Relaxed structures: BaMo3Se3

Films of BaMo3Se3 were cut with (0001) or (10-10) faces. Each has the bulk's composition, and bare surfaces. The in-plane lattice was held at the bulk's, and all atoms relaxed.

BaMo3Se3 (P63/m), relaxed in PBEsol:
{"group": "P6_3/m", "cell": {"a": 8.848, "c": 4.463}, "sites": [["Ba", "2c", "1/3", "2/3", 0.25], ["Mo", "6h", 0.0353, 0.1875, 0.25], ["Se", "6h", 0.0705, 0.3743, 0.75]]}

The (0001) surface of BaMo3Se3 (P63/m), 11.2 Å film, relaxed in r2SCAN:
35
Lattice="9.0367 0 0 -4.5184 7.826 0 0 0 21.9283" pbc="T T F"
Se 6.054 0.365 6.398
Se 1.807 2.401 6.398
Se 5.694 5.06 6.398
Mo -0.556 1.293 6.516
Mo 3.676 6.698 6.516
Mo -3.12 7.661 6.516
Ba 0 5.217 6.703
Ba 4.518 2.609 8.4
Mo 7.494 0.203 8.683
Mo 0.947 1.235 8.683
Mo 5.114 6.388 8.683
Se -1.127 2.877 8.767
Se 2.59 5.411 8.767
Se -1.463 7.364 8.767
Se 5.997 0.495 10.964
Mo -0.56 1.402 10.964
Se 1.949 2.385 10.964
Se 5.609 4.946 10.964
Ba 0 5.217 10.964
Mo 3.585 6.64 10.964
Mo -3.025 7.61 10.964
Mo 7.494 0.203 13.245
Mo 0.947 1.235 13.245
Se -1.127 2.877 13.161
Se 2.59 5.411 13.161
Mo 5.114 6.388 13.245
Se -1.463 7.364 13.161
Ba 4.518 2.609 13.528
Ba 0 5.217 15.225
Mo -0.556 1.293 15.412
Mo 3.676 6.698 15.412
Mo -3.12 7.661 15.412
Se 6.054 0.365 15.531
Se 1.807 2.401 15.531
Se 5.694 5.06 15.531

The (0001) surface of BaMo3Se3 (P63/m), 11.2 Å film, relaxed in PBEsol:
35
Lattice="8.8484 0 0 -4.4242 7.6629 0 0 0 21.9283" pbc="T T F"
Se 5.9 0.377 6.43
Se 1.8 2.365 6.43
Se 5.572 4.922 6.43
Mo -0.55 1.299 6.537
Mo 3.574 6.537 6.537
Mo -3.024 7.49 6.537
Ba 0 5.109 6.718
Ba 4.424 2.554 8.422
Mo 7.304 0.213 8.699
Mo 0.957 1.231 8.699
Mo 5.012 6.219 8.699
Se -1.103 2.829 8.78
Se 2.526 5.293 8.78
Se -1.422 7.204 8.78
Se 5.849 0.504 10.964
Mo -0.553 1.412 10.964
Se 1.936 2.346 10.964
Se 5.488 4.814 10.964
Ba 0 5.109 10.964
Mo 3.478 6.478 10.964
Mo -2.925 7.436 10.964
Se -1.103 2.829 13.149
Se 2.526 5.293 13.149
Se -1.422 7.204 13.149
Mo 7.304 0.213 13.229
Mo 0.957 1.231 13.229
Mo 5.012 6.219 13.229
Ba 4.424 2.554 13.507
Ba 0 5.109 15.211
Mo -0.55 1.299 15.391
Mo 3.574 6.537 15.391
Mo -3.024 7.49 15.391
Se 5.9 0.377 15.498
Se 1.8 2.365 15.498
Se 5.572 4.922 15.498

The (10-10) surface of BaMo3Se3 (P63/m), 7.7 Å film, relaxed in r2SCAN:
14
Lattice="4.4977 0 0 0 9.0367 0 0 0 18.7393" pbc="T T F"
Se 3.373 5.656 6.528
Se 1.124 2.523 6.957
Ba 3.373 0.056 7.08
Mo 1.124 5.046 7.953
Mo 3.373 3.572 8.18
Se 1.124 7.551 8.829
Mo 3.373 6.038 9.132
Mo 1.124 2.998 9.607
Se 3.373 1.486 9.911
Mo 1.124 5.465 10.559
Mo 3.373 3.991 10.786
Ba 1.124 8.981 11.66
Se 3.373 6.514 11.782
Se 1.124 3.381 12.211

The (10-10) surface of BaMo3Se3 (P63/m), 7.7 Å film, relaxed in PBEsol:
14
Lattice="4.4631 0 0 0 8.8484 0 0 0 18.7393" pbc="T T F"
Se 3.347 5.541 6.567
Se 1.116 2.473 6.988
Ba 3.347 0.062 7.107
Mo 1.116 4.958 7.949
Mo 3.347 3.472 8.178
Se 1.116 7.408 8.84
Mo 3.347 5.955 9.137
Mo 1.116 2.893 9.603
Se 3.347 1.441 9.9
Mo 1.116 5.376 10.561
Mo 3.347 3.891 10.791
Ba 1.116 8.787 11.632
Se 3.347 6.375 11.751
Se 1.116 3.307 12.172
